Computed properties of MoCo9 (P-6m2)

MoCo9 was derived from MoRu9 (P-6m2; itself made from Ru by substitution) by replacing Ru by Rh, then replacing Rh by Co.

The DFT code relaxed the cell in PBEsol, with the DFT code's soft PAW datasets, plane waves to 420 eV, Gaussian smearing of 0.1 eV. A copy was also relaxed with the machine-learned potential PET-OMat-S.

Computing times, on virtual CPUs of a shared Intel Xeon (Granite Rapids) server
Method | k-points | Work | Runs | Total CPU time
PBEsol | 13×13×2 | 4 cells of 10 atoms, relaxed | 25 | 2.5 h
PET-OMat-S | n/a | 4 cells of 10 atoms, relaxed, some with phonons and elastic constants | 79 | 0.6 min
This crystal was computed as one of a series. A total includes any relaxation, mostly from another method's geometry, and further runs for band edges, spin states, other properties or references, whose cells and meshes can differ.

The density of states is a broadened average over interpolated bands, and can be 20% or more from the value at the Fermi level itself. The spins were started parallel, and another order may lie lower.

{"space_group": "P-6m2 (No. 187)", "abc_angstrom": [2.511, 2.511, 20.017], "angles": [90, 90, 120], "sites": [["Mo", "1f", 0.6667, 0.3333, 0.5], ["Co", "2i", 0.6667, 0.3333, 0.0979], ["Co", "1a", 0, 0, 0], ["Co", "2g", 0, 0, 0.196], ["Co", "2i", 0.6667, 0.3333, 0.2934], ["Co", "2g", 0, 0, 0.3907]]}

Property | PBEsol | PET-OMat-S
Formation energy (eV/atom) | 0.091 | 0.085
Spin moment per atom (μB) | 1.33 | n/a
Volume per atom (Å³) | 10.93 | 11.38
Bulk modulus (GPa) | n/a | 188
Density of states at E_F (states/eV per atom) | 0.94 | n/a

It has no band gap in PBEsol, and the states at the Fermi level are mainly Co d.

At 0 K, PET-OMat-S finds no imaginary vibration at the zone centre. In PBEsol it is unstable against its elements.